Crystal record: LaPu2B6C3 (R-3m)

LaPu2B6C3 was modelled from PuB2C (R-3m) by replacing 33.3% of the Pu by La in an ordered pattern.

How was it computed?
We optimised the atoms and lattice with plane-wave PBEsol, keeping the symmetry. We then ran the hybrid HSE06 on the result.

Computing times, on virtual CPUs of a shared Intel Xeon server
Method | k-points | One run
PBEsol | 7×7×7 | 2.1 min on 2 CPUs
HSE06 | 7×7×7 | 8.8 min on 16 CPUs
One run is the wall time to compute the 12-atom cell from scratch, at fixed geometry with those k-points, plus any analysis of its bands, orbitals and charges, which differs between methods.

The formation energy's elemental references include diamond-cubic C. In compounds of U, Np and Pu the orbital moment opposes the spin and is usually the larger, so a spin moment doesn't compare with a measured moment. Several 5f metals to which DFT gives moments, such as δ-Pu and UAl2, really have no magnetic order. Spin-orbit coupling is strong in a 5f shell, and a method leaves it out unless its name or settings say otherwise. Spin-orbit coupling splits 5f bands by about 1 eV, so the gaps, masses and densities of states of a method without it are rough. Energies that count from Pu use its fcc form with parallel spins, and not the stable α phase. PBEsol: Without a Hubbard U, the 5f levels lie too near the Fermi level, and PBEsol's volumes for magnetic 5f compounds are typically 4 to 5% below the measured ones. HSE06: A partly filled 5f shell can settle in one of several states, which need not be the lowest, nor the same in every cell. HSE06 tends to make a metal's bands too wide and its moments too large, so a GGA is often nearer to measurement. The density of states is a broadened average over interpolated bands, and can be 20% or more from the value at the Fermi level itself. Bulk LaPu2B6C3 was computed with parallel spins. At its relaxed geometry under PBEsol, the lower of two antiparallel starts ends about 45 meV per magnetic atom lower, so the moment, gap and stability given are not the ground state's.

Where are the atoms?
The crystal is trigonal (R-3m). Its primitive cell in extended XYZ format, in Å:
12
Lattice="0 -3.672 3.7884 -3.2808 -3.672 -1.8942 3.2808 -3.672 -1.8942" pbc="T T T"
B -0.895 -5.508 -1.549
B 1.789 -5.508 0
B -0.895 -5.508 1.549
B -1.789 -5.508 0
B 0.895 -5.508 -1.549
B 0.895 -5.508 1.549
C 1.64 -1.836 -0.947
C 0 -1.836 1.894
C -1.64 -1.836 -0.947
La 0 0 0
Pu 0 -7.599 0
Pu 0 -3.416 0

What does the calculation predict?
Formation energy (eV/atom): PBEsol gives −0.480
Spin moment per atom (μB): PBEsol gives 0.77, HSE06 gives 0.80
Volume per atom (Å³): PBEsol gives 11.41
Density of states within 0.4 eV of E_F (states/eV per atom): PBEsol gives 0.97, HSE06 gives 0.22

It has no band gap in PBEsol, and the states at the Fermi level are mainly Pu f. It has none in HSE06 either.

What is known of its stability?
At 0 K, PBEsol finds no imaginary vibration at the zone centre. Its PBEsol energy of mixing from PuB2C and LaB2C in the R-3m structure is −6 meV/atom.